Relaxed structures: LiCu3O2

In LiCu3O2, every Cu atom was replaced by Na, In, Au or Hg. Each began in the structure of LiCu3O2, and the atoms and the lattice relaxed within its symmetry.

LiCu3O2 (R-3m), relaxed in r2SCAN+rVV10 (VASP):
{"group": "R-3m", "cell": {"a": 5.944, "c": 7.327}, "sites": [["Cu", "9e", 0, 0.5, 0], ["Li", "3a", 0, 0, 0], ["O", "6c", 0, 0, 0.2457]]}

LiCu3O2 (R-3m), relaxed in LDA (SIESTA):
{"group": "R-3m", "cell": {"a": 5.84, "c": 7.22}, "sites": [["Cu", "9e", 0, 0.5, 0], ["Li", "3a", 0, 0, 0], ["O", "6c", 0, 0, 0.2434]]}

LiNa3O2 (R-3m), unstable to distortion according to a learned potential, relaxed in LDA (SIESTA):
{"group": "R-3m", "cell": {"a": 6.81, "c": 7.722}, "sites": [["Li", "3a", 0, 0, 0], ["Na", "9e", 0, 0.5, 0], ["O", "6c", 0, 0, 0.2273]]}

LiIn3O2 (R-3m), unstable to distortion according to a learned potential, relaxed in LDA (SIESTA):
{"group": "R-3m", "cell": {"a": 7.298, "c": 7.333}, "sites": [["In", "9e", 0, 0.5, 0], ["Li", "3a", 0, 0, 0], ["O", "6c", 0, 0, 0.238]]}

LiAu3O2 (R-3m), relaxed in LDA (SIESTA):
{"group": "R-3m", "cell": {"a": 6.454, "c": 7.553}, "sites": [["Au", "9e", 0, 0.5, 0], ["Li", "3a", 0, 0, 0], ["O", "6c", 0, 0, 0.2338]]}

LiHg3O2 (R-3m), unstable to distortion according to a learned potential, relaxed in r2SCAN+rVV10 (VASP):
{"group": "R-3m", "cell": {"a": 7.581, "c": 7.027}, "sites": [["Hg", "9e", 0, 0.5, 0], ["Li", "3a", 0, 0, 0], ["O", "6c", 0, 0, 0.2595]]}

LiHg3O2 (R-3m), unstable to distortion according to a learned potential, relaxed in LDA (SIESTA):
{"group": "R-3m", "cell": {"a": 7.443, "c": 6.501}, "sites": [["Hg", "9e", 0, 0.5, 0], ["Li", "3a", 0, 0, 0], ["O", "6c", 0, 0, 0.2715]]}
